Relaxed structures: CoNiSi4

One point defect at a time was put into CoNiSi4: Co vacancy; Ni-on-Co antisite; Ni vacancy. The perfect cell has 24 atoms. Its lattice was held, and the atoms relaxed.

A neutral Ni-on-Co antisite in CoNiSi4 (R-3m), 24-atom cell, relaxed in PBEsol (VASP):
{"group": "R-3m", "cell": {"a": 7.541, "c": 18.489}, "sites": [["Co", "9e", 0, 0.5, 0], ["Ni", "3a", 0, 0, 0], ["Ni", "3b", 0, 0, 0.5], ["Ni", "9d", 0, 0.5, 0.5], ["Si", "6c", 0, 0, 0.1245], ["Si", "6c", 0, 0, 0.3736], ["Si", "18h", 0.0013, 0.5007, 0.1231], ["Si", "18h", 0.004, 0.502, 0.3736]]}

A neutral Ni vacancy in CoNiSi4 (R-3m), 24-atom cell, relaxed in PBEsol (VASP):
{"group": "R-3m", "cell": {"a": 7.541, "c": 18.489}, "sites": [["Co", "3b", 0, 0, 0.5], ["Co", "9d", 0, 0.5, 0.5], ["Ni", "9e", 0, 0.5, 0], ["Si", "6c", 0, 0, 0.1266], ["Si", "6c", 0, 0, 0.3768], ["Si", "18h", 0.0006, 0.5003, 0.1264], ["Si", "18h", 0.0118, 0.5059, 0.6246]]}
